Relaxed structures: Hf4Ti4C5

The amount of Mo in Hf4Ti4C5 was varied, by putting it in place of one Ti atom (3-fold site) in cells of 52 and 13 atoms. In each cell the atoms and the lattice relaxed.

Hf4Ti4C5 (R3m), relaxed in mBEEF (VASP):
{"group": "R3m", "cell": {"a": 6.311, "c": 15.39}, "sites": [["C", "3a", 0, 0, 0.0034], ["C", "3a", 0, 0, 0.4911], ["C", "9b", 0.1706, 0.3411, 0.8329], ["Hf", "3a", 0, 0, 0.7543], ["Hf", "9b", 0.1683, 0.3365, 0.5809], ["Ti", "3a", 0, 0, 0.2416], ["Ti", "9b", 0.0152, 0.5076, 0.7561]]}

Mo substituting for Ti (3-fold site) in Hf4Ti4C5 (R3m), 6.25% Mo, relaxed in r2SCAN (our DFT code):
{"group": "R3m", "cell": {"a": 12.685, "c": 15.482}, "sites": [["C", "3a", 0, 0, 0.004], ["C", "3a", 0, 0, 0.4911], ["C", "9b", 0.0812, 0.1623, 0.1654], ["C", "9b", 0.1667, 0.3334, 0.8235], ["C", "9b", 0.1667, 0.3335, 0.3374], ["C", "9b", 0.1714, 0.0857, 0.8327], ["C", "18c", 0.0046, 0.2522, 0.4993], ["Hf", "3a", 0, 0, 0.7543], ["Hf", "9b", 0.0025, 0.5013, 0.7549], ["Hf", "9b", 0.0828, 0.1657, 0.9147], ["Hf", "9b", 0.1681, 0.084, 0.5812], ["Hf", "18c", 0.0006, 0.2499, 0.2485], ["Mo", "3a", 0, 0, 0.2386], ["Ti", "9b", 0.0001, 0.5001, 0.2409], ["Ti", "9b", 0.0864, 0.1729, 0.422], ["Ti", "9b", 0.1594, 0.0797, 0.0895], ["Ti", "18c", 0.087, 0.4125, 0.4231]]}

Mo substituting for Ti (3-fold site) in Hf4Ti4C5 (R3m), 6.25% Mo, relaxed in PBEsol (our DFT code):
{"group": "R3m", "cell": {"a": 12.596, "c": 15.36}, "sites": [["C", "3a", 0, 0, 0.0043], ["C", "3a", 0, 0, 0.491], ["C", "9b", 0.081, 0.1619, 0.1656], ["C", "9b", 0.1667, 0.3334, 0.8236], ["C", "9b", 0.1667, 0.3334, 0.3376], ["C", "9b", 0.1715, 0.0858, 0.8328], ["C", "18c", 0.0047, 0.2523, 0.4994], ["Hf", "3a", 0, 0, 0.7537], ["Hf", "9b", 0.0025, 0.5012, 0.7544], ["Hf", "9b", 0.0829, 0.1657, 0.9147], ["Hf", "9b", 0.168, 0.084, 0.5812], ["Hf", "18c", 0.0006, 0.25, 0.2486], ["Mo", "3a", 0, 0, 0.2391], ["Ti", "9b", 0.0002, 0.5001, 0.2413], ["Ti", "9b", 0.0865, 0.1729, 0.4219], ["Ti", "9b", 0.1598, 0.0799, 0.0892], ["Ti", "18c", 0.087, 0.4125, 0.4229]]}

Mo substituting for Ti (3-fold site) in Hf4Ti4C5 (R3m), 6.25% Mo, relaxed in HSE06 (our DFT code):
{"group": "R3m", "cell": {"a": 12.651, "c": 15.465}, "sites": [["C", "3a", 0, 0, 0.0048], ["C", "3a", 0, 0, 0.4905], ["C", "9b", 0.0001, 0.5001, 0.4893], ["C", "9b", 0.0809, 0.1618, 0.1652], ["C", "9b", 0.1667, 0.3334, 0.3382], ["C", "9b", 0.1725, 0.0863, 0.8325], ["C", "18c", 0.0057, 0.2528, 0.4991], ["Hf", "3a", 0, 0, 0.7549], ["Hf", "9b", 0.0027, 0.5014, 0.7554], ["Hf", "9b", 0.0829, 0.1658, 0.9147], ["Hf", "9b", 0.1679, 0.0839, 0.5812], ["Hf", "18c", 0.0007, 0.25, 0.2484], ["Mo", "3a", 0, 0, 0.2375], ["Ti", "9b", 0.0865, 0.1729, 0.4222], ["Ti", "9b", 0.1588, 0.0794, 0.0899], ["Ti", "9b", 0.1667, 0.3333, 0.5737], ["Ti", "18c", 0.0871, 0.4125, 0.4234]]}

Mo substituting for Ti (3-fold site) in Hf4Ti4C5 (R3m), 6.25% Mo, relaxed in HISS (our DFT code):
{"group": "R3m", "cell": {"a": 12.61, "c": 15.429}, "sites": [["C", "3a", 0, 0, 0.0049], ["C", "3a", 0, 0, 0.4902], ["C", "9b", 0.0002, 0.5001, 0.4888], ["C", "9b", 0.0809, 0.1619, 0.1651], ["C", "9b", 0.1668, 0.3335, 0.3384], ["C", "9b", 0.1729, 0.0865, 0.8324], ["C", "18c", 0.0061, 0.2529, 0.499], ["Hf", "3a", 0, 0, 0.7552], ["Hf", "9b", 0.0027, 0.5014, 0.7556], ["Hf", "9b", 0.083, 0.1659, 0.9148], ["Hf", "9b", 0.1677, 0.0838, 0.5812], ["Hf", "18c", 0.0006, 0.2499, 0.2485], ["Mo", "3a", 0, 0, 0.2375], ["Ti", "9b", 0.0863, 0.1727, 0.4222], ["Ti", "9b", 0.1586, 0.0793, 0.0901], ["Ti", "9b", 0.1667, 0.3334, 0.5736], ["Ti", "18c", 0.087, 0.4125, 0.4235]]}

Mo substituting for Ti (3-fold site) in Hf4Ti4C5 (R3m), 25% Mo, relaxed in r2SCAN (our DFT code):
{"group": "R3m", "cell": {"a": 6.325, "c": 15.436}, "sites": [["C", "3a", 0, 0, 0.0046], ["C", "3a", 0, 0, 0.4899], ["C", "9b", 0.171, 0.342, 0.8323], ["Hf", "3a", 0, 0, 0.7557], ["Hf", "9b", 0.0001, 0.5, 0.2492], ["Mo", "3a", 0, 0, 0.2394], ["Ti", "9b", 0.0123, 0.5061, 0.7553]]}

Mo substituting for Ti (3-fold site) in Hf4Ti4C5 (R3m), 25% Mo, relaxed in PBEsol (our DFT code):
{"group": "R3m", "cell": {"a": 6.281, "c": 15.314}, "sites": [["C", "3a", 0, 0, 0.0049], ["C", "3a", 0, 0, 0.4901], ["C", "9b", 0.1714, 0.3429, 0.8325], ["Hf", "3a", 0, 0, 0.7551], ["Hf", "9b", 0, 0.5, 0.2492], ["Mo", "3a", 0, 0, 0.2397], ["Ti", "9b", 0.0118, 0.5059, 0.755]]}

Mo substituting for Ti (3-fold site) in Hf4Ti4C5 (R3m), 25% Mo, relaxed in mBEEF (VASP):
{"group": "R3m", "cell": {"a": 6.287, "c": 15.326}, "sites": [["C", "3a", 0, 0, 0.0043], ["C", "3a", 0, 0, 0.4906], ["C", "9b", 0.1703, 0.3406, 0.8326], ["Hf", "3a", 0, 0, 0.7559], ["Hf", "9b", 0.1669, 0.3338, 0.5822], ["Mo", "3a", 0, 0, 0.2398], ["Ti", "9b", 0.0122, 0.5061, 0.755]]}

Mo substituting for Ti (3-fold site) in Hf4Ti4C5 (R3m), 25% Mo, relaxed in r2SCAN+SOC (our DFT code):
{"group": "R3m", "cell": {"a": 6.32, "c": 15.425}, "sites": [["C", "3a", 0, 0, 0.0045], ["C", "3a", 0, 0, 0.4901], ["C", "9b", 0.1709, 0.3419, 0.8323], ["Hf", "3a", 0, 0, 0.7557], ["Hf", "9b", 0, 0.5, 0.2492], ["Mo", "3a", 0, 0, 0.2394], ["Ti", "9b", 0.0122, 0.5061, 0.7552]]}

Mo substituting for Ti (3-fold site) in Hf4Ti4C5 (R3m), 25% Mo, relaxed in HSE06 (our DFT code):
{"group": "R3m", "cell": {"a": 6.308, "c": 15.42}, "sites": [["C", "3a", 0, 0, 0.0053], ["C", "3a", 0, 0, 0.4888], ["C", "9b", 0.1715, 0.343, 0.8322], ["Hf", "3a", 0, 0, 0.7563], ["Hf", "9b", 0, 0.5, 0.2491], ["Mo", "3a", 0, 0, 0.2386], ["Ti", "9b", 0.0133, 0.5067, 0.7557]]}

Mo substituting for Ti (3-fold site) in Hf4Ti4C5 (R3m), 25% Mo, relaxed in HISS (our DFT code):
{"group": "R3m", "cell": {"a": 6.29, "c": 15.382}, "sites": [["C", "3a", 0, 0, 0.0055], ["C", "3a", 0, 0, 0.4885], ["C", "9b", 0.1714, 0.3428, 0.832], ["Hf", "3a", 0, 0, 0.7565], ["Hf", "9b", 0.0002, 0.5001, 0.2492], ["Mo", "3a", 0, 0, 0.2384], ["Ti", "9b", 0.0136, 0.5068, 0.7558]]}
